Monoclinic CoTa2Se6 from first principles

The starting structure is a calculated one from the Alexandria database (agm002144707).

Structure relaxed by r2SCAN+rVV10 in the program VASP. Also run on that structure: MGGAC (VASP). Relaxed separately: rev-vdW-DF2 (VASP).

Computing times, on virtual CPUs of a shared Intel Xeon server
Method | k-points | One run
r2SCAN+rVV10 (VASP) | 10×10×10 | not given
rev-vdW-DF2 (VASP) | 10×10×10 | not given
MGGAC (VASP) | 10×10×10 | not given
PBEsol+DMFT (w2dynamics) | 10×10×10 | 20 min on 16 CPUs
One run is the wall time to compute the 9-atom cell from scratch, at fixed geometry with those k-points, plus any analysis of its bands, orbitals and charges, which differs between methods. DMFT's k-points and times are for primitive cells, which can have fewer atoms, and one run covers its bands and all the iterations of its loop.

A machine-learned potential finds that this structure, once disturbed, distorts and gains at least 7 meV per atom. The properties listed below are for a state with no moment on Co. MGGAC is a meta-GGA whose exchange comes from a model hole and depends on the kinetic energy density alone. The density of states is a broadened average over interpolated bands, and can be 20% or more from the value at the Fermi level itself.

Monoclinic, C2/m (No. 12), with a = 12.723 Å, b = 3.356 Å, c = 10.426 Å, β = 118.5°
Co 2a (0, 0, 0)
Se 4i (0.0018, 0, 0.2245), 4i (0.2069, 0, 0.1169), 4i (0.3406, 0, 0.4621)
Ta 4i (0.6764, 0, 0.2861)

Property | r2SCAN+rVV10 | rev-vdW-DF2 | MGGAC
Formation energy (eV/atom) | −0.677 | −0.608 | n/a
Volume per atom (Å³) | 21.74 | 21.51 | n/a
Density of states within 0.4 eV of E_F (states/eV per atom) | 0.46 | 0.66 | 0.38

It has no band gap in r2SCAN+rVV10, and the states at the Fermi level are mainly Co d and Se p. Dynamical mean-field theory (PBEsol+DMFT in w2dynamics; U = 7.3 eV and J = 0.88 eV on Co d; a static U of 3 eV on Se p) describes the paramagnet at 600 K. Such results depend on U and J, and some true Mott insulators stay metals. The paramagnet is a Fermi liquid. It has a mass enhancement of 3.2 and unscreened d moments of up to 1.0 μB.